Relaxed structures: Ti2InGa

One point defect at a time was put into Ti2InGa: Ti vacancy; In vacancy; O interstitial. The perfect cell has 32 atoms. Its lattice was held, and the atoms relaxed.

Ti2InGa (P4/mmm), relaxed in r2SCAN:
{"group": "P4/mmm", "cell": {"a": 2.9, "c": 8.172}, "sites": [["Ga", "1d", 0.5, 0.5, 0.5], ["In", "1c", 0.5, 0.5, 0], ["Ti", "2g", 0, 0, 0.2734]]}

Ti2InGa (P4/mmm), relaxed in r2SCAN+D3(BJ)-ATM:
{"group": "P4/mmm", "cell": {"a": 2.888, "c": 8.136}, "sites": [["Ga", "1d", 0.5, 0.5, 0.5], ["In", "1c", 0.5, 0.5, 0], ["Ti", "2g", 0, 0, 0.2732]]}

A neutral Ti vacancy in Ti2InGa (P4/mmm), 32-atom cell, relaxed in r2SCAN:
{"group": "I4mm", "cell": {"a": 8.203, "c": 16.344}, "sites": [["Ga", "8d", 0, 0.2448, 0.2483], ["Ga", "8d", 0, 0.2485, 0.7496], ["In", "8d", 0, 0.2486, 0.0014], ["In", "8d", 0, 0.2513, 0.5003], ["Ti", "2a", 0, 0, 0.3664], ["Ti", "2a", 0, 0, 0.6352], ["Ti", "2a", 0, 0, 0.8638], ["Ti", "4b", 0, 0.5, 0.1384], ["Ti", "4b", 0, 0.5, 0.362], ["Ti", "8c", 0.2471, 0.2471, 0.1375], ["Ti", "8c", 0.2486, 0.2486, 0.3622]]}

A neutral Ti vacancy in Ti2InGa (P4/mmm), 32-atom cell, relaxed in PBEsol:
{"group": "I4mm", "cell": {"a": 8.148, "c": 16.153}, "sites": [["Ga", "8d", 0, 0.2435, 0.2479], ["Ga", "8d", 0, 0.2481, 0.7497], ["In", "8d", 0, 0.2486, 0.0016], ["In", "8d", 0, 0.2513, 0.5003], ["Ti", "2a", 0, 0, 0.3664], ["Ti", "2a", 0, 0, 0.6349], ["Ti", "2a", 0, 0, 0.8643], ["Ti", "4b", 0, 0.5, 0.1384], ["Ti", "4b", 0, 0.5, 0.3619], ["Ti", "8c", 0.2476, 0.2476, 0.1372], ["Ti", "8c", 0.2485, 0.2485, 0.3625]]}

A neutral Ti vacancy in Ti2InGa (P4/mmm), 32-atom cell, relaxed in r2SCAN+D3(BJ)-ATM:
{"group": "I4mm", "cell": {"a": 8.17, "c": 16.272}, "sites": [["Ga", "8d", 0, 0.2444, 0.2482], ["Ga", "8d", 0, 0.2484, 0.7496], ["In", "8d", 0, 0.2485, 0.0015], ["In", "8d", 0, 0.2514, 0.5004], ["Ti", "2a", 0, 0, 0.3666], ["Ti", "2a", 0, 0, 0.635], ["Ti", "2a", 0, 0, 0.8638], ["Ti", "4b", 0, 0.5, 0.1383], ["Ti", "4b", 0, 0.5, 0.362], ["Ti", "8c", 0.2468, 0.2468, 0.1374], ["Ti", "8c", 0.2486, 0.2486, 0.3623]]}

A neutral In vacancy in Ti2InGa (P4/mmm), 32-atom cell, relaxed in r2SCAN:
{"group": "I4/mmm", "cell": {"a": 8.203, "c": 16.344}, "sites": [["Ga", "4d", 0, 0.5, 0.25], ["Ga", "4e", 0, 0, 0.2474], ["Ga", "8f", 0.25, 0.25, 0.25], ["In", "2b", 0, 0, 0.5], ["In", "4c", 0, 0.5, 0], ["In", "8h", 0.2398, 0.2398, 0], ["Ti", "16n", 0, 0.2487, 0.3628], ["Ti", "16n", 0, 0.2525, 0.1361]]}

A neutral In vacancy in Ti2InGa (P4/mmm), 32-atom cell, relaxed in PBEsol:
{"group": "I4/mmm", "cell": {"a": 8.148, "c": 16.153}, "sites": [["Ga", "4d", 0, 0.5, 0.25], ["Ga", "4e", 0, 0, 0.2482], ["Ga", "8f", 0.25, 0.25, 0.25], ["In", "2b", 0, 0, 0.5], ["In", "4c", 0, 0.5, 0], ["In", "8h", 0.2383, 0.2383, 0], ["Ti", "16n", 0, 0.2486, 0.3634], ["Ti", "16n", 0, 0.2515, 0.1364]]}

A neutral In vacancy in Ti2InGa (P4/mmm), 32-atom cell, relaxed in r2SCAN+D3(BJ)-ATM:
{"group": "I4/mmm", "cell": {"a": 8.17, "c": 16.272}, "sites": [["Ga", "4d", 0, 0.5, 0.25], ["Ga", "4e", 0, 0, 0.2475], ["Ga", "8f", 0.25, 0.25, 0.25], ["In", "2b", 0, 0, 0.5], ["In", "4c", 0, 0.5, 0], ["In", "8h", 0.2397, 0.2397, 0], ["Ti", "16n", 0, 0.2487, 0.363], ["Ti", "16n", 0, 0.2521, 0.1359]]}

A neutral O interstitial in Ti2InGa (P4/mmm), 32-atom cell, relaxed in r2SCAN:
{"group": "I4mm", "cell": {"a": 8.203, "c": 16.344}, "sites": [["Ga", "2a", 0, 0, 0.2481], ["Ga", "2a", 0, 0, 0.7281], ["Ga", "4b", 0, 0.5, 0.2478], ["Ga", "8c", 0.2488, 0.2488, 0.7464], ["In", "2a", 0, 0, 0.011], ["In", "2a", 0, 0, 0.4966], ["In", "4b", 0, 0.5, 0.4964], ["In", "8c", 0.2484, 0.2484, 0.9965], ["O", "2a", 0, 0, 0.8475], ["Ti", "8d", 0, 0.249, 0.3608], ["Ti", "8d", 0, 0.2511, 0.1359], ["Ti", "8d", 0, 0.2519, 0.8614], ["Ti", "8d", 0, 0.255, 0.6317]]}

A neutral O interstitial in Ti2InGa (P4/mmm), 32-atom cell, relaxed in PBEsol:
{"group": "I4mm", "cell": {"a": 8.148, "c": 16.153}, "sites": [["Ga", "2a", 0, 0, 0.2479], ["Ga", "2a", 0, 0, 0.7273], ["Ga", "4b", 0, 0.5, 0.248], ["Ga", "8c", 0.2488, 0.2488, 0.7465], ["In", "2a", 0, 0, 0.0112], ["In", "2a", 0, 0, 0.4968], ["In", "4b", 0, 0.5, 0.4961], ["In", "8c", 0.2487, 0.2487, 0.9965], ["O", "2a", 0, 0, 0.849], ["Ti", "8d", 0, 0.2487, 0.3609], ["Ti", "8d", 0, 0.2514, 0.8615], ["Ti", "8d", 0, 0.2515, 0.1356], ["Ti", "8d", 0, 0.2557, 0.6314]]}

A neutral O interstitial in Ti2InGa (P4/mmm), 32-atom cell, relaxed in r2SCAN+D3(BJ)-ATM:
{"group": "I4mm", "cell": {"a": 8.17, "c": 16.272}, "sites": [["Ga", "2a", 0, 0, 0.248], ["Ga", "2a", 0, 0, 0.7283], ["Ga", "4b", 0, 0.5, 0.2477], ["Ga", "8c", 0.2488, 0.2488, 0.7464], ["In", "2a", 0, 0, 0.0108], ["In", "2a", 0, 0, 0.4966], ["In", "4b", 0, 0.5, 0.4964], ["In", "8c", 0.2485, 0.2485, 0.9965], ["O", "2a", 0, 0, 0.848], ["Ti", "8d", 0, 0.2489, 0.3608], ["Ti", "8d", 0, 0.2512, 0.1357], ["Ti", "8d", 0, 0.2523, 0.8614], ["Ti", "8d", 0, 0.255, 0.6316]]}
